K4Na2MnCl8 (I4/mmm)

This crystal was built from Na6MnCl8 (Fm-3m) by replacing 66.7% of the Na by K in an ordered pattern.

How was it computed?
PBEsol: plane-wave DFT (our DFT code), gave the structure
HSE06: hybrid DFT (our DFT code), at the PBEsol geometry
PBE+rVV10L+U: plane-wave DFT (VASP; U = 4 eV on Mn d), at the PBEsol geometry

Computing times, on virtual CPUs of a shared Intel Xeon (Granite Rapids) server
Method | k-points | One run
PBEsol (our DFT code) | 4×4×4 | 2.1 min on 2 CPUs
PBE+rVV10L+U (VASP) | 4×4×4 | not given
r2SCAN (our DFT code) | 4×4×4 | 2.9 min on 2 CPUs
HSE06 (our DFT code) | 2×2×2 | 4.7 min on 2 CPUs
One run is the wall time to compute the 15-atom cell from scratch, at fixed geometry with those k-points, plus any analysis of its bands, orbitals and charges, which differs between methods.

The formation energy's elemental references include antiferromagnetic fcc Mn. The spins were started parallel, and another order may lie lower.

Where are the atoms?
The crystal is tetragonal (I4/mmm). Its primitive cell in fractional coordinates:
a, b, c = 8.484, 8.493, 8.484 Å; α, β, γ = 59.97°, 60.06°, 59.97°
K 0 0 0.5
K 0 0.5 0.5
K 0.5 0 0
K 0.5 0.5 0
Na 0.5 0 0.5
Na 0 0.5 0
Cl 0.75 0.75 0.75
Cl 0.25 0.25 0.25
Cl 0.7865 0.7865 0.2135
Cl 0.2135 0.7865 0.7865
Cl 0.7865 0.2135 0.2135
Cl 0.7914 0.2086 0.7914
Cl 0.2086 0.7914 0.2086
Cl 0.2135 0.2135 0.7865
Mn 0 0 0

What does the calculation predict?
Band gap (eV): PBEsol gives 2.43, HSE06 gives 4.83, PBE+rVV10L+U gives 3.75
Formation energy (eV/atom): PBEsol gives −1.752
Spin moment per atom (μB): PBEsol gives 0.33, HSE06 gives 0.33, PBE+rVV10L+U gives 0.33
Volume per atom (Å³): PBEsol gives 28.82

In PBEsol the valence edge is mainly Mn d and Cl p; the conduction edge is mainly Mn d.

What is known of its stability?
At 0 K, PBEsol finds no imaginary vibration at the zone centre, though the machine-learned potential PET-OMat-S finds almost no stiffness against one strain. Its PBEsol energy of mixing from Na6MnCl8 and K6MnCl8 in the Fm-3m structure is +27 meV/atom.